Relaxed structures: CoAgSn2

Films of CoAgSn2 with (100) faces were cut to different thicknesses. Each has the bulk's composition, and bare surfaces. Indices refer to the conventional cell of the ordered crystal (Pmn21). The in-plane lattice was held at the bulk's, and all atoms relaxed.

The (100) surface of CoAgSn2 (Pmn21), 3.9 Å film, relaxed in PBEsol:
8
Lattice="6.2508 0 0 0 6.0745 0 0 0 14.938" pbc="T T F"
Ag 3.106 0.373 5.948
Sn 3.115 3.421 6.076
Sn 0.004 0.379 7.044
Co 1.768 1.901 7.476
Co 4.483 4.938 7.462
Sn 6.247 3.417 7.894
Sn 3.136 0.384 8.862
Ag 3.145 3.41 8.99

The (100) surface of CoAgSn2 (Pmn21), 5.8 Å film, relaxed in PBEsol:
12
Lattice="6.2508 0 0 0 6.0745 0 0 0 16.876" pbc="T T F"
Ag 2.957 6.065 5.835
Sn 0.254 0.177 6.657
Sn 3.795 3.574 6.652
Co 1.994 1.964 7.241
Sn 3.772 0.748 8.438
Sn 6.159 2.647 8.438
Ag 1.827 4.595 8.438
Co 5.263 4.896 8.438
Co 1.994 1.964 9.635
Sn 0.254 0.177 10.219
Sn 3.795 3.574 10.224
Ag 2.957 6.065 11.041

The (100) surface of CoAgSn2 (Pmn21), 7.8 Å film, relaxed in PBEsol:
16
Lattice="6.2508 0 0 0 6.0745 0 0 0 18.814" pbc="T T F"
Ag 1.951 0.804 6.524
Sn 4.052 2.792 6.617
Sn 1.171 3.839 6.669
Sn 5.145 6.047 6.662
Co 3.222 4.88 7.732
Co 6.165 2.004 7.795
Sn 1.517 0.458 9.324
Ag 4.603 0.435 9.397
Ag 1.648 3.472 9.417
Sn 4.733 3.495 9.49
Co 0.086 5.042 11.019
Co 3.029 1.843 11.082
Sn 5.079 0.802 12.145
Sn 1.106 3.01 12.152
Sn 2.199 5.83 12.197
Ag 4.3 3.842 12.29
